Computed properties of SrZrPd4Ga4 (P4mm)

The starting structure is that of LaPd2Ga2 (P4/nmm), with La replaced by equal parts of Sr and Zr in one ordered arrangement.

Method
The geometry is from PBE (VASP, 450 eV cutoff) under symmetry constraints. Single-point runs followed with r2SCAN (VASP). Values from the machine-learned potential PET-OMat-S follow a separate relaxation.

Computing times, on virtual CPUs of a shared server
Method | k-points | One run
PBE (VASP) | 7×7×3 | 3.6 min on 1 CPU
r2SCAN (VASP) | 7×7×3 | 2.3 min on 4 CPUs
PET-OMat-S | n/a | under 1 s on 1 CPU
One run is the wall time to compute the 10-atom cell from scratch, at fixed geometry with those k-points, plus any analysis of its bands, orbitals and charges, which differs between methods.

The density of states is a broadened average over interpolated bands, and can be 20% or more from the value at the Fermi level itself.

Properties
Property | Method and value
Formation energy (eV/atom) | PBE gives −0.610, PET-OMat-S gives −0.610
Volume per atom (Å³) | PBE gives 18.90, PET-OMat-S gives 18.96
Density of states at E_F (states/eV per atom) | PBE gives 0.59, r2SCAN gives 0.51

It has no band gap in PBE.

Stability
At 0 K, PET-OMat-S finds almost no stiffness against one strain.

Structure
data_SrZrPd4Ga4
_symmetry_space_group_name_H-M 'P4mm'
_symmetry_Int_Tables_number 99
_cell_length_a 4.184
_cell_length_b 4.184
_cell_length_c 10.796
_cell_angle_alpha 90
_cell_angle_beta 90
_cell_angle_gamma 90
loop_
_atom_site_label
_atom_site_fract_x
_atom_site_fract_y
_atom_site_fract_z
Ga1 0 0.5 0.4864
Ga2 0 0 0.8716
Ga3 0.5 0.5 0.1372
Sr1 0.5 0.5 0.7453
Zr1 0 0 0.2726
Pd1 0 0.5 0.0083
Pd2 0 0 0.6269
Pd3 0.5 0.5 0.3569